Relaxed structures: PtS2

Hydrostatic pressure was applied to PtS2. The atoms and the lattice relaxed at each pressure.

PtS2 (R-3m), unstable to distortion according to a learned potential, relaxed in HSE06+D3 (VASP):
{"group": "R-3m", "cell": {"a": 3.512, "c": 18.329}, "sites": [["Pt", "3a", 0, 0, 0], ["S", "6c", 0, 0, 0.4002]]}

PtS2 (R-3m), unstable to distortion according to a learned potential, relaxed in rev-vdW-DF2 (VASP):
{"group": "R-3m", "cell": {"a": 3.546, "c": 18.278}, "sites": [["Pt", "3a", 0, 0, 0], ["S", "6c", 0, 0, 0.4016]]}

PtS2 (R-3m), unstable to distortion according to a learned potential, relaxed in r2SCAN+D3(BJ) (VASP):
{"group": "R-3m", "cell": {"a": 3.524, "c": 18.323}, "sites": [["Pt", "3a", 0, 0, 0], ["S", "6c", 0, 0, 0.4012]]}

PtS2 (R-3m), unstable to distortion according to a learned potential, relaxed in LDA (GPAW):
{"group": "R-3m", "cell": {"a": 3.51, "c": 17.942}, "sites": [["Pt", "3a", 0, 0, 0], ["S", "6c", 0, 0, 0.4009]]}

PtS2 (R-3m), unstable to distortion according to a learned potential, relaxed in vdW-DF2 (SIESTA):
{"group": "R-3m", "cell": {"a": 3.647, "c": 18.218}, "sites": [["Pt", "3a", 0, 0, 0], ["S", "6c", 0, 0, 0.4053]]}

PtS2 (R-3m), at 2 GPa, relaxed in HSE06+D3 (VASP):
{"group": "R-3m", "cell": {"a": 3.491, "c": 17.53}, "sites": [["Pt", "3a", 0, 0, 0], ["S", "6c", 0, 0, 0.4035]]}

PtS2 (R-3m), at 2 GPa, relaxed in rev-vdW-DF2 (VASP):
{"group": "R-3m", "cell": {"a": 3.523, "c": 17.526}, "sites": [["Pt", "3a", 0, 0, 0], ["S", "6c", 0, 0, 0.4048]]}

PtS2 (R-3m), at 2 GPa, relaxed in r2SCAN+D3(BJ) (VASP):
{"group": "R-3m", "cell": {"a": 3.502, "c": 17.611}, "sites": [["Pt", "3a", 0, 0, 0], ["S", "6c", 0, 0, 0.4042]]}

PtS2 (R-3m), at 2 GPa, relaxed in LDA (GPAW):
{"group": "R-3m", "cell": {"a": 3.49, "c": 17.156}, "sites": [["Pt", "3a", 0, 0, 0], ["S", "6c", 0, 0, 0.4043]]}

PtS2 (R-3m), at 2 GPa, relaxed in vdW-DF2 (SIESTA):
{"group": "R-3m", "cell": {"a": 3.619, "c": 17.751}, "sites": [["Pt", "3a", 0, 0, 0], ["S", "6c", 0, 0, 0.4074]]}

PtS2 (R-3m), at 4 GPa, relaxed in HSE06+D3 (VASP):
{"group": "R-3m", "cell": {"a": 3.473, "c": 17.129}, "sites": [["Pt", "3a", 0, 0, 0], ["S", "6c", 0, 0, 0.4053]]}

PtS2 (R-3m), at 4 GPa, relaxed in rev-vdW-DF2 (VASP):
{"group": "R-3m", "cell": {"a": 3.503, "c": 17.138}, "sites": [["Pt", "3a", 0, 0, 0], ["S", "6c", 0, 0, 0.4067]]}

PtS2 (R-3m), at 4 GPa, relaxed in r2SCAN+D3(BJ) (VASP):
{"group": "R-3m", "cell": {"a": 3.483, "c": 17.223}, "sites": [["Pt", "3a", 0, 0, 0], ["S", "6c", 0, 0, 0.406]]}

PtS2 (R-3m), at 4 GPa, relaxed in LDA (GPAW):
{"group": "R-3m", "cell": {"a": 3.472, "c": 16.774}, "sites": [["Pt", "3a", 0, 0, 0], ["S", "6c", 0, 0, 0.4062]]}

PtS2 (R-3m), at 4 GPa, relaxed in vdW-DF2 (SIESTA):
{"group": "R-3m", "cell": {"a": 3.596, "c": 17.453}, "sites": [["Pt", "3a", 0, 0, 0], ["S", "6c", 0, 0, 0.4088]]}

PtS2 (R-3m), at 6 GPa, relaxed in HSE06+D3 (VASP):
{"group": "R-3m", "cell": {"a": 3.456, "c": 16.859}, "sites": [["Pt", "3a", 0, 0, 0], ["S", "6c", 0, 0, 0.4066]]}

PtS2 (R-3m), at 6 GPa, relaxed in rev-vdW-DF2 (VASP):
{"group": "R-3m", "cell": {"a": 3.483, "c": 16.873}, "sites": [["Pt", "3a", 0, 0, 0], ["S", "6c", 0, 0, 0.4081]]}

PtS2 (R-3m), at 6 GPa, relaxed in r2SCAN+D3(BJ) (VASP):
{"group": "R-3m", "cell": {"a": 3.465, "c": 16.957}, "sites": [["Pt", "3a", 0, 0, 0], ["S", "6c", 0, 0, 0.4073]]}

PtS2 (R-3m), at 6 GPa, relaxed in LDA (GPAW):
{"group": "R-3m", "cell": {"a": 3.455, "c": 16.517}, "sites": [["Pt", "3a", 0, 0, 0], ["S", "6c", 0, 0, 0.4076]]}

PtS2 (R-3m), at 6 GPa, relaxed in vdW-DF2 (SIESTA):
{"group": "R-3m", "cell": {"a": 3.572, "c": 17.237}, "sites": [["Pt", "3a", 0, 0, 0], ["S", "6c", 0, 0, 0.4099]]}

PtS2 (R-3m), at 8 GPa, relaxed in HSE06+D3 (VASP):
{"group": "R-3m", "cell": {"a": 3.439, "c": 16.66}, "sites": [["Pt", "3a", 0, 0, 0], ["S", "6c", 0, 0, 0.4077]]}

PtS2 (R-3m), at 8 GPa, relaxed in rev-vdW-DF2 (VASP):
{"group": "R-3m", "cell": {"a": 3.465, "c": 16.674}, "sites": [["Pt", "3a", 0, 0, 0], ["S", "6c", 0, 0, 0.4092]]}

PtS2 (R-3m), at 8 GPa, relaxed in r2SCAN+D3(BJ) (VASP):
{"group": "R-3m", "cell": {"a": 3.448, "c": 16.755}, "sites": [["Pt", "3a", 0, 0, 0], ["S", "6c", 0, 0, 0.4084]]}

PtS2 (R-3m), at 8 GPa, relaxed in LDA (GPAW):
{"group": "R-3m", "cell": {"a": 3.439, "c": 16.325}, "sites": [["Pt", "3a", 0, 0, 0], ["S", "6c", 0, 0, 0.4087]]}

PtS2 (R-3m), at 8 GPa, relaxed in vdW-DF2 (SIESTA):
{"group": "R-3m", "cell": {"a": 3.55, "c": 17.068}, "sites": [["Pt", "3a", 0, 0, 0], ["S", "6c", 0, 0, 0.4109]]}
